Relaxed structures: Cs2OsCl5Br

Films of Cs2OsCl5Br with (100) faces were cut to different thicknesses. Each has the bulk's composition, and bare surfaces. Indices refer to the conventional cell of the ordered crystal (I4mm). On the cubic axes of the simpler crystal in which Cl and Br aren't told apart, (100) is of the type {110}. The in-plane lattice was held at the bulk's, and all atoms relaxed.

Cs2OsCl5Br (I4mm), spin-polarized, relaxed in PBEsol:
{"group": "I4mm", "cell": {"a": 7.285, "c": 10.08}, "sites": [["Br", "2a", 0, 0, 0.9957], ["Cl", "2a", 0, 0, 0.5189], ["Cl", "8c", 0.226, 0.226, 0.7499], ["Cs", "4b", 0, 0.5, 0.4997], ["Os", "2a", 0, 0, 0.7503]]}

The (100) surface of Cs2OsCl5Br (I4mm), 3.6 Å film, spin-polarized, relaxed in r2SCAN:
9
Lattice="7.3789 0 0 0 10.3415 0 0 0 16.2934" pbc="T T F"
Cl 2.036 7.759 6.483
Cl 5.343 7.759 6.483
Br 3.689 5.234 8.147
Cs 0 5.501 8.147
Os 3.689 7.752 8.147
Cs 0 10.018 8.147
Cl 3.689 10.117 8.147
Cl 2.036 7.759 9.81
Cl 5.343 7.759 9.81

The (100) surface of Cs2OsCl5Br (I4mm), 3.6 Å film, spin-polarized, relaxed in PBEsol:
9
Lattice="7.2849 0 0 0 10.0804 0 0 0 16.2934" pbc="T T F"
Cl 1.995 7.563 6.498
Cl 5.29 7.563 6.498
Br 3.642 5.072 8.147
Cs 0 5.371 8.147
Os 3.642 7.558 8.147
Cs 0 9.754 8.147
Cl 3.642 9.893 8.147
Cl 1.995 7.563 9.795
Cl 5.29 7.563 9.795

The (100) surface of Cs2OsCl5Br (I4mm), 7.3 Å film, spin-polarized, relaxed in r2SCAN:
18
Lattice="7.3789 0 0 0 10.3415 0 0 0 19.9357" pbc="T T F"
Cl 2.02 7.797 6.538
Cl 5.359 7.797 6.538
Br 3.689 5.245 8.071
Os 3.689 7.754 8.147
Cs 0 5.311 8.222
Cl 3.689 10.118 8.216
Cs 0 10.191 8.228
Cl 2.054 7.723 9.862
Cl 5.325 7.723 9.862
Cl 1.636 2.552 10.073
Cl 5.743 2.552 10.073
Cs 3.689 0.14 11.714
Cl 0 4.948 11.719
Cs 3.689 5.02 11.708
Os 0 2.583 11.788
Br 0 0.074 11.864
Cl 1.669 2.626 13.398
Cl 5.71 2.626 13.398

The (100) surface of Cs2OsCl5Br (I4mm), 7.3 Å film, spin-polarized, relaxed in PBEsol:
18
Lattice="7.2849 0 0 0 10.0804 0 0 0 19.9357" pbc="T T F"
Cl 1.982 7.594 6.608
Cl 5.303 7.594 6.608
Br 3.642 5.08 8.128
Os 3.642 7.558 8.213
Cs 0 9.927 8.246
Cs 0 5.191 8.25
Cl 3.642 9.893 8.254
Cl 2.014 7.532 9.904
Cl 5.271 7.532 9.904
Cl 1.628 2.492 10.032
Cl 5.657 2.492 10.032
Cs 3.642 0.151 11.686
Os 0 2.517 11.723
Cl 0 4.853 11.682
Cs 3.642 4.887 11.689
Br 0 0.04 11.808
Cl 1.661 2.554 13.328
Cl 5.624 2.554 13.328

The (100) surface of Cs2OsCl5Br (I4mm), 10.9 Å film, spin-polarized, relaxed in r2SCAN:
27
Lattice="7.3789 0 0 0 10.3415 0 0 0 23.578" pbc="T T F"
Cl 2.022 7.792 6.481
Cl 5.357 7.792 6.481
Br 3.689 5.247 8.053
Os 3.689 7.757 8.096
Cs 0 5.325 8.22
Cl 3.689 10.12 8.175
Cs 0 10.196 8.158
Cl 2.045 7.733 9.797
Cl 5.334 7.733 9.797
Cl 1.646 2.581 10.12
Cl 5.733 2.581 10.12
Br 0 0.07 11.789
Os 0 2.576 11.789
Cl 0 4.946 11.789
Cs 3.689 5.161 11.789
Cs 3.689 10.318 11.789
Cl 1.646 2.581 13.458
Cl 5.733 2.581 13.458
Cl 2.045 7.733 13.781
Cl 5.334 7.733 13.781
Cs 0 5.325 15.358
Cl 3.689 10.12 15.403
Cs 0 10.196 15.42
Br 3.689 5.247 15.525
Os 3.689 7.757 15.482
Cl 2.022 7.792 17.097
Cl 5.357 7.792 17.097

The (100) surface of Cs2OsCl5Br (I4mm), 10.9 Å film, spin-polarized, relaxed in PBEsol:
27
Lattice="7.2849 0 0 0 10.0804 0 0 0 23.578" pbc="T T F"
Cl 1.981 7.59 6.572
Cl 5.304 7.59 6.572
Br 3.642 5.085 8.125
Os 3.642 7.562 8.176
Cl 3.642 9.894 8.228
Cs 0 9.95 8.229
Cs 0 5.183 8.3
Cl 2.008 7.543 9.854
Cl 5.277 7.543 9.854
Cl 1.638 2.513 10.126
Cl 5.646 2.513 10.126
Br 0 0.032 11.789
Cs 3.642 0.02 11.789
Os 0 2.508 11.789
Cl 0 4.848 11.789
Cs 3.642 4.997 11.789
Cl 1.638 2.513 13.452
Cl 5.646 2.513 13.452
Cl 2.008 7.543 13.724
Cl 5.277 7.543 13.724
Cs 0 5.183 15.278
Cs 0 9.95 15.349
Os 3.642 7.562 15.402
Cl 3.642 9.894 15.35
Br 3.642 5.085 15.453
Cl 1.981 7.59 17.006
Cl 5.304 7.59 17.006

The (100) surface of Cs2OsCl5Br (I4mm), 14.6 Å film, spin-polarized, relaxed in r2SCAN:
36
Lattice="7.3789 0 0 0 10.3415 0 0 0 27.2203" pbc="T T F"
Cl 2.022 7.8 6.458
Cl 5.356 7.8 6.458
Br 3.689 5.252 8.021
Os 3.689 7.762 8.073
Cs 0 10.201 8.13
Cs 0 5.329 8.189
Cl 3.689 10.125 8.157
Cl 2.045 7.735 9.775
Cl 5.334 7.735 9.775
Cl 1.644 2.578 10.067
Cl 5.735 2.578 10.067
Os 0 2.574 11.741
Cs 3.689 5.161 11.743
Br 0 0.068 11.761
Cl 0 4.943 11.754
Cs 3.689 10.324 11.774
Cl 1.654 2.579 13.396
Cl 5.725 2.579 13.396
Cl 2.035 7.75 13.824
Cl 5.344 7.75 13.824
Cs 0 5.153 15.446
Br 3.689 5.239 15.459
Os 3.689 7.745 15.479
Cl 3.689 10.114 15.466
Cs 0 10.332 15.477
Cl 2.045 7.749 17.154
Cl 5.333 7.749 17.154
Cl 1.644 2.564 17.445
Cl 5.735 2.564 17.445
Cs 3.689 0.158 19.031
Os 0 2.591 19.147
Cl 0 4.954 19.063
Cs 3.689 5.03 19.09
Br 0 0.081 19.199
Cl 1.667 2.629 20.762
Cl 5.712 2.629 20.762

The (100) surface of Cs2OsCl5Br (I4mm), 14.6 Å film, spin-polarized, relaxed in PBEsol:
36
Lattice="7.2849 0 0 0 10.0804 0 0 0 27.2203" pbc="T T F"
Cl 1.983 7.596 6.58
Cl 5.302 7.596 6.58
Br 3.642 5.09 8.133
Os 3.642 7.566 8.187
Cl 3.642 9.897 8.243
Cs 0 9.953 8.229
Cs 0 5.187 8.289
Cl 2.006 7.546 9.863
Cl 5.279 7.546 9.863
Cl 1.639 2.511 10.094
Cl 5.646 2.511 10.094
Br 0 0.033 11.779
Cs 3.642 0.003 11.826
Os 0 2.508 11.756
Cl 0 4.846 11.771
Cs 3.642 5.019 11.791
Cl 1.647 2.515 13.403
Cl 5.638 2.515 13.403
Cl 1.996 7.555 13.818
Cl 5.289 7.555 13.818
Cs 0 5.044 15.394
Br 3.642 5.073 15.441
Cl 3.642 9.886 15.45
Cs 0 10.059 15.429
Os 3.642 7.548 15.464
Cl 2.003 7.551 17.126
Cl 5.281 7.551 17.126
Cl 1.636 2.506 17.357
Cl 5.649 2.506 17.357
Cs 3.642 0.147 18.931
Os 0 2.526 19.033
Cl 0 4.857 18.977
Cs 3.642 4.913 18.992
Br 0 0.05 19.087
Cl 1.66 2.556 20.64
Cl 5.625 2.556 20.64
